Hexagonal SbB7N8 from first principles

This crystal was modelled from AlB7N8 (P-6m2; itself made from BN by substitution) by replacing Al by Sb.

The geometry is from PBE+D3(BJ) (VASP, 520 eV cutoff) under symmetry constraints.

Computing times, on virtual CPUs of a shared server
Method | k-points | One run
PBE+D3(BJ) (VASP) | 14×14×1 | 2.1 min on 1 CPU
r2SCAN+rVV10 (VASP) | 14×14×1 | 18 min on 2 CPUs
One run is the wall time to compute the 16-atom cell from scratch, at fixed geometry with those k-points, plus any analysis of its bands, orbitals and charges, which differs between methods.

A machine-learned potential finds that this structure, once disturbed, distorts and gains at least 1388 meV per atom. The density of states is a broadened average over interpolated bands, and can be 20% or more from the value at the Fermi level itself.

The crystal is hexagonal (P-6m2). Its primitive cell in extended XYZ format, in Å:
16
Lattice="2.7833 0 0 -1.3916 2.4104 0 0 0 25.5296" pbc="T T T"
B 0 0 0
B 0 0 22.099
B 0 0 6.848
B 0 0 3.431
B 0 0 10.137
B 0 0 18.682
B 0 0 15.392
N 1.392 0.803 22.099
N 0 1.607 0
N 1.392 0.803 3.431
N 0 1.607 6.847
N 1.392 0.803 10.059
N 0 1.607 12.765
N 1.392 0.803 15.471
N 0 1.607 18.682
Sb 0 0 12.765

In PBE+D3(BJ) it is unstable against its elements.

Property | PBE+D3(BJ)
Formation energy (eV/atom) | 0.358
Volume per atom (Å³) | 10.70
Density of states within 0.4 eV of E_F (states/eV per atom) | 0.11

It has no band gap in PBE+D3(BJ). In GPAW, PBE+D3(BJ) gives a formation energy of 0.310 eV/atom. The tight-binding model GFN1-xTB has no result, as it failed a test of convergence.